Relaxed structures: YRh3B

In YRh3B, every Rh atom was replaced by Pd, Ag or Pt. Each began in the structure of YRh3B, and the atoms and the lattice relaxed within its symmetry.

YPd3B (Pm-3m), unstable to distortion according to a learned potential, relaxed in PBEsol (VASP):
{"group": "Pm-3m", "cell": {"a": 4.259}, "sites": [["B", "1b", 0.5, 0.5, 0.5], ["Pd", "3c", 0, 0.5, 0.5], ["Y", "1a", 0, 0, 0]]}

YPd3B (Pm-3m), unstable to distortion according to a learned potential, relaxed in LDA (Quantum ESPRESSO):
{"group": "Pm-3m", "cell": {"a": 4.224}, "sites": [["B", "1b", 0.5, 0.5, 0.5], ["Pd", "3c", 0, 0.5, 0.5], ["Y", "1a", 0, 0, 0]]}

YAg3B (Pm-3m), unstable to distortion according to a learned potential, relaxed in PBEsol (VASP):
{"group": "Pm-3m", "cell": {"a": 4.42}, "sites": [["Ag", "3c", 0, 0.5, 0.5], ["B", "1b", 0.5, 0.5, 0.5], ["Y", "1a", 0, 0, 0]]}

YAg3B (Pm-3m), unstable to distortion according to a learned potential, relaxed in LDA (Quantum ESPRESSO):
{"group": "Pm-3m", "cell": {"a": 4.377}, "sites": [["Ag", "3c", 0, 0.5, 0.5], ["B", "1b", 0.5, 0.5, 0.5], ["Y", "1a", 0, 0, 0]]}

YPt3B (R-3m), unstable to distortion according to a learned potential, relaxed in LDA (Quantum ESPRESSO):
{"group": "R-3m", "cell": {"a": 6.375, "c": 6.566}, "sites": [["B", "3b", 0, 0, 0.5], ["Pt", "9e", 0, 0.5, 0], ["Y", "3a", 0, 0, 0]]}

YPt3B (R-3m), unstable to distortion according to a learned potential, relaxed in r2SCAN (VASP):
{"group": "R-3m", "cell": {"a": 6.488, "c": 6.624}, "sites": [["B", "3b", 0, 0, 0.5], ["Pt", "9e", 0, 0.5, 0], ["Y", "3a", 0, 0, 0]]}

YAg3B (Pm-3m), held on the lattice of YRh3B, relaxed in PBEsol (VASP):
{"group": "Pm-3m", "cell": {"a": 4.149}, "sites": [["Ag", "3c", 0, 0.5, 0.5], ["B", "1b", 0.5, 0.5, 0.5], ["Y", "1a", 0, 0, 0]]}

YAg3B (Pm-3m), held on the lattice of YRh3B, relaxed in LDA (Quantum ESPRESSO):
{"group": "Pm-3m", "cell": {"a": 4.12}, "sites": [["Ag", "3c", 0, 0.5, 0.5], ["B", "1b", 0.5, 0.5, 0.5], ["Y", "1a", 0, 0, 0]]}
